Relaxed structures: Ta2WMo2

The amount of Pb in Ta2WMo2 was varied, by putting it in place of one Ta atom (next to 4 Mo and 4 W) in cells of 25 and 10 atoms. In each cell the atoms and the lattice relaxed.

Pb substituting for Ta (next to 4 Mo and 4 W) in Ta2WMo2 (I4mm), 10% Pb, relaxed in PBEsol (VASP):
{"group": "I4", "cell": {"a": 7.146, "c": 16.057}, "sites": [["Mo", "2a", 0, 0, 0.0004], ["Mo", "2a", 0, 0, 0.7964], ["Mo", "8c", 0.1002, 0.2993, 0.2981], ["Mo", "8c", 0.1015, 0.3059, 0.4979], ["Pb", "2a", 0, 0, 0.5996], ["Ta", "2a", 0, 0, 0.4002], ["Ta", "8c", 0.1023, 0.2994, 0.0987], ["Ta", "8c", 0.1024, 0.2992, 0.8997], ["W", "2a", 0, 0, 0.2033], ["W", "8c", 0.103, 0.3073, 0.7056]]}

Pb substituting for Ta (next to 4 Mo and 4 W) in Ta2WMo2 (I4mm), 25% Pb, relaxed in PBEsol (VASP):
10
Lattice="-3.1977 3.1977 0 -3.1968 -3.1968 0 -1.5984 -1.5984 8.1734" pbc="T T T"
Ta -4.796 -1.598 1.607
Ta -1.598 -1.598 1.622
Mo -3.197 -3.197 3.167
Mo -3.197 0 3.154
Pb -4.796 -1.598 4.886
Ta -1.598 -1.598 4.881
W -3.197 -3.197 6.701
W -3.197 0 6.708
Mo -4.796 -1.598 8.157
Mo -1.598 -1.598 8.158
